Relaxed structures: In3GaAs3Sb

One point defect at a time was put into In3GaAs3Sb: In-on-Sb antisite; Ga interstitial; As interstitial. The perfect cell has 32 atoms. Its lattice was held, and the atoms relaxed.

A neutral In-on-Sb antisite in In3GaAs3Sb (P1), 32-atom cell, relaxed in r2SCAN:
32
Lattice="-7.1977 6.4744 -0.0043 -5.8948 -2.1596 -7.3785 -1.3047 -8.6331 7.3728" pbc="T T T"
As -5.933 -2.16 -7.341
Ga -12.576 2.215 -6.033
Sb -9.971 2.471 -5.542
In -9.172 0.153 -4.115
As -6.506 -4.342 -3.794
As -6.566 0.014 -3.782
In -5.895 -2.159 -2.365
In -5.854 -6.46 -2.285
In -5.876 2.133 -2.315
As -10.386 -4.299 -1.894
As -10.427 0.004 -1.859
As -3.29 -2.179 -1.802
In -9.788 -6.425 -0.522
In -9.656 -2.16 -0.529
In -2.621 -0.031 -0.463
In -9.719 2.129 -0.504
As -7.231 -6.48 0.051
As -7.081 -2.174 0.058
As -7.131 2.174 0.088
Ga -6.75 -8.637 1.35
Ga -6.659 -4.359 1.332
Ga -6.654 -0.009 1.355
In -11.405 -2.171 1.548
Sb -4.053 -4.622 1.825
Sb -4.074 0.006 1.88
In -3.228 -2.31 3.229
In -3.134 -6.796 3.474
In -10.297 -3.999 3.464
As -7.702 -4.299 3.623
As -7.736 -0.008 3.628
In -7.093 -2.145 5.095
As -4.588 -6.485 5.61

A neutral In-on-Sb antisite in In3GaAs3Sb (P1), 32-atom cell, relaxed in PBEsol:
32
Lattice="-7.1699 6.4534 -0.0016 -5.8692 -2.1526 -7.3417 -1.3024 -8.605 7.3387" pbc="T T T"
Ga -12.522 2.212 -6.004
Sb -9.93 2.493 -5.5
In -9.145 0.171 -4.089
As -6.483 -4.334 -3.775
As -6.546 0.015 -3.76
In -5.874 -2.155 -2.361
In -5.836 -6.441 -2.268
In -5.854 2.127 -2.304
As -10.343 -4.28 -1.874
As -3.28 -2.176 -1.8
As -10.391 0.002 -1.834
In -9.76 -6.407 -0.509
In -9.591 -2.151 -0.524
In -2.624 -0.036 -0.459
In -9.678 2.127 -0.492
As -0.045 0 0.031
As -7.207 -6.463 0.054
As -7.032 -2.166 0.062
As -7.097 2.17 0.09
Ga -6.745 -8.613 1.342
Ga -6.625 -4.348 1.325
Ga -6.623 -0.003 1.35
In -11.376 -2.177 1.514
Sb -4.032 -4.632 1.823
Sb -4.053 0.009 1.889
In -3.222 -2.32 3.214
In -3.124 -6.816 3.453
In -10.245 -3.944 3.454
As -7.662 -4.28 3.61
As -7.709 -0.006 3.611
In -7.066 -2.13 5.075
As -4.575 -6.466 5.582

A neutral Ga interstitial in In3GaAs3Sb (P1), 32-atom cell, relaxed in r2SCAN (doubtful: the result may have an error that comes from the set-up or the analysis):
33
Lattice="-7.1977 6.4744 -0.0043 -5.8948 -2.1596 -7.3785 -1.3047 -8.6331 7.3728" pbc="T T T"
As -12.932 4.215 -7.329
Ga -7.991 0.01 -6.514
Ga -12.475 2.1 -6.037
Sb -9.851 2.119 -5.595
As -6.366 -4.304 -3.779
In -9.074 -0.008 -3.837
As -6.399 0.006 -3.656
In -5.824 -6.449 -2.305
In -5.825 -2.177 -2.264
In -5.736 2.158 -2.237
As -10.396 -4.129 -1.934
As -3.201 -2.334 -1.923
As -10.451 -0.004 -1.679
In -9.642 -6.223 -0.653
In -2.426 -0.245 -0.642
In -9.666 -2.14 -0.388
In -9.643 2.139 -0.421
As -7.068 -6.376 0.067
As -7.078 -2.133 0.125
As -7.067 2.132 0.107
Ga -6.715 -8.648 1.357
Ga -6.595 -4.276 1.361
Ga -6.604 0.005 1.386
Sb -3.966 0.035 1.776
Sb -4.008 -4.3 1.869
Sb -11.271 -2.179 1.871
In -3.123 -6.486 3.312
In -10.272 -4.345 3.266
In -3.07 -2.121 3.267
As -7.666 -4.349 3.616
As -7.705 0.014 3.626
In -7.112 -2.172 5.032
As -4.41 -6.472 5.603

A neutral Ga interstitial in In3GaAs3Sb (P1), 32-atom cell, relaxed in PBEsol (doubtful: the result may have an error that comes from the set-up or the analysis):
33
Lattice="-7.1699 6.4534 -0.0016 -5.8692 -2.1526 -7.3417 -1.3024 -8.605 7.3387" pbc="T T T"
As -12.89 4.23 -7.279
Ga -7.923 0.009 -6.465
Ga -12.429 2.109 -6.003
Sb -9.817 2.103 -5.574
As -6.343 -4.292 -3.754
In -9.059 -0.012 -3.814
As -6.384 0.007 -3.656
In -5.807 -6.429 -2.284
In -5.807 -2.164 -2.258
In -5.715 2.147 -2.231
As -10.362 -4.109 -1.932
As -3.194 -2.332 -1.917
As -10.419 -0.004 -1.65
In -9.62 -6.208 -0.656
In -2.43 -0.235 -0.649
In -9.618 -2.138 -0.388
In -9.602 2.137 -0.41
As -7.052 -6.38 0.079
As -7.044 -2.129 0.122
As -7.035 2.134 0.105
Ga -6.634 -8.614 1.363
Ga -6.576 -4.268 1.353
Ga -6.579 0.01 1.379
Sb -3.954 0.038 1.761
Sb -4 -4.292 1.86
Sb -11.195 -2.179 1.877
In -3.062 -2.114 3.241
In -3.108 -6.458 3.307
In -10.226 -4.356 3.258
As -7.633 -4.332 3.608
As -7.674 0.016 3.614
In -7.096 -2.159 5.02
As -4.403 -6.451 5.578

A neutral As interstitial in In3GaAs3Sb (P1), 32-atom cell, spin-polarized, relaxed in r2SCAN:
33
Lattice="-7.1977 6.4744 -0.0043 -5.8948 -2.1596 -7.3785 -1.3047 -8.6331 7.3728" pbc="T T T"
Ga -12.564 1.886 -5.853
Sb -9.975 2.203 -5.565
In -9.098 0.067 -4.077
As -6.52 -4.33 -3.698
As -6.502 0.102 -3.686
In -5.859 -2.126 -2.35
In -5.853 -6.461 -2.261
In -5.912 2.311 -2.315
As -3.278 -2.127 -1.858
As -10.443 0.074 -1.85
As -10.443 -4.247 -1.841
In -2.678 0.102 -0.593
In -9.762 -6.414 -0.518
In -9.773 -2.073 -0.524
In -9.725 2.212 -0.498
As -7.327 -9.555 -0.421
As -7.308 5.317 -0.421
As -7.181 -2.096 0.005
As -7.182 -6.253 0.078
As -7.144 2.047 0.075
Ga -6.7 -4.171 1.282
Ga -6.644 -0.026 1.285
Ga -6.691 -8.253 1.518
Sb -4.105 -4.256 1.783
Sb -11.293 -2.056 1.8
Sb -4.043 0.051 1.812
In -3.178 -6.394 3.279
In -10.464 -4.232 3.272
In -3.222 -2.131 3.291
As -7.831 -4.243 3.476
As -7.748 0.099 3.502
In -7.086 -2.09 4.84
As -4.613 -6.348 5.462

A neutral As interstitial in In3GaAs3Sb (P1), 32-atom cell, spin-polarized, relaxed in PBEsol:
33
Lattice="-7.1699 6.4534 -0.0016 -5.8692 -2.1526 -7.3417 -1.3024 -8.605 7.3387" pbc="T T T"
Ga -12.521 1.922 -5.837
Sb -9.937 2.212 -5.535
In -9.068 0.08 -4.052
As -6.494 -4.316 -3.678
As -6.481 0.1 -3.661
In -5.84 -2.121 -2.338
In -5.884 2.307 -2.302
In -5.83 -6.446 -2.249
As -10.384 -4.241 -1.812
As -3.267 -2.123 -1.84
As -10.404 0.079 -1.831
In -2.675 0.092 -0.56
As -7.326 -9.482 -0.483
In -9.71 -6.407 -0.502
In -9.731 -2.062 -0.514
In -9.68 2.208 -0.482
As -7.319 5.285 -0.484
As -7.15 -2.086 0.005
As -7.142 -6.249 0.08
As -7.108 2.064 0.074
Ga -6.672 -4.16 1.273
Ga -6.624 -0.017 1.277
Ga -6.672 -8.259 1.508
Sb -4.089 -4.252 1.784
Sb -11.252 -2.058 1.797
Sb -4.04 0.053 1.828
In -3.163 -6.385 3.273
In -10.412 -4.213 3.275
In -3.211 -2.13 3.282
As -7.792 -4.229 3.466
As -7.716 0.092 3.494
In -7.036 -2.089 4.828
As -4.591 -6.339 5.449
